Crystal record: Co2FeNi3 (P4/mmm)

Co2FeNi3 was modelled from Mn2FeNi3 (P4/mmm; itself made from NiMn by substitution) by replacing Mn by Co.

Structure relaxed by PBEsol in the program VASP. Also run on that structure: the hybrid HSE06 (our DFT code).

Computing times, on virtual CPUs of a shared AMD EPYC server
Method | k-points | One run
PBEsol (VASP) | 16×16×4 | not given
mBEEF (VASP) | 16×16×4 | not given
r2SCAN (GPAW) | 16×16×4 | 8.2 min on 8 CPUs
HSE06 (our DFT code) | 13×13×3 | not given
RPA@PBEsol (VASP) | n/a | not given
PBEsol+DMFT (w2dynamics) | 22×22×6 | not given
One run is the wall time to compute the 6-atom cell from scratch, at fixed geometry with those k-points, plus any analysis of its bands, orbitals and charges, which differs between methods. The RPA's time for a cell covers about twenty starts of its program, on the primitive cell and several k-meshes, which count as one run. DMFT's k-points and times are for primitive cells, which can have fewer atoms, and one run covers its bands and all the iterations of its loop.

The anisotropy is the energy with the spins across an axis, as a mean over such directions, less that with them along it. Here that axis is the crystal's main axis of symmetry. It is the spin-orbit part alone, with no dipolar or shape energy, for a perfectly ordered crystal at 0 K, from the magnetic force theorem on a finer k-mesh than the one listed (in the first method, 27×27×6). In tests on 17 metals, PBEsol gave the measured sign for 16, but came within a factor of two for only 10. HSE06 tends to make a metal's bands too wide and its moments too large, so a GGA is often nearer to measurement. Bulk Co2FeNi3 was computed with parallel spins. At its relaxed geometry under PBEsol, the lower of two antiparallel starts ends about 25 meV per magnetic atom higher, and no other order was tried.

data_Co2FeNi3
_symmetry_space_group_name_H-M 'P4/mmm'
_symmetry_Int_Tables_number 123
_cell_length_a 2.433
_cell_length_b 2.433
_cell_length_c 10.65
_cell_angle_alpha 90
_cell_angle_beta 90
_cell_angle_gamma 90
loop_
_atom_site_label
_atom_site_fract_x
_atom_site_fract_y
_atom_site_fract_z
Co1 0 0 0.3343
Fe1 0 0 0
Ni1 0.5 0.5 0.1694
Ni2 0.5 0.5 0.5

Property | Method and value
Formation energy (eV/atom) | PBEsol gives −0.012
Spin moment per atom (μB) | PBEsol gives 1.29, HSE06 gives 1.49
Volume per atom (Å³) | PBEsol gives 10.51
Magnetocrystalline anisotropy (positive for an easy axis), in meV/atom | PBEsol gives 0.042

It has no band gap in PBEsol, and the states at the Fermi level are mainly Co d and Ni d. It has none in HSE06 either. In our DFT code, PBEsol gives a magnetocrystalline anisotropy (positive for an easy axis) of 0.022 meV/atom. r2SCAN in our DFT code has no result, as it relaxes the parent to another structure. The machine-learned potential PET-OMat-S has no result, as it relaxes the parent to another structure. Dynamical mean-field theory (PBEsol+DMFT in w2dynamics; U = 7.3 eV and J = 0.88 eV on Co d; U = 6.6 eV and J = 0.82 eV on Fe d; U = 8.5 eV and J = 0.93 eV on Ni d) describes the paramagnet at 600 K. Such results depend on U and J. The paramagnet is a bad metal, in which d electrons of Fe scatter too strongly to form quasiparticles, so it has no mass enhancement. It has unscreened d moments of up to 2.1 μB.

At 0 K, PBEsol in our DFT code finds no imaginary vibration at the zone centre. The RPA's numerical error is about 5 meV per atom in a crystal with a clear gap and 15 in one without (40 in a magnetic metal), or at times three times that, so it doesn't resolve smaller differences. Its formation energies count from magnetic elements whose own energies can be 0.1 to 0.2 eV per atom off. In RPA@PBEsol (VASP), at the PBEsol geometry and so with some strain energy, this crystal's formation energy from the elements is −0.019 eV/atom.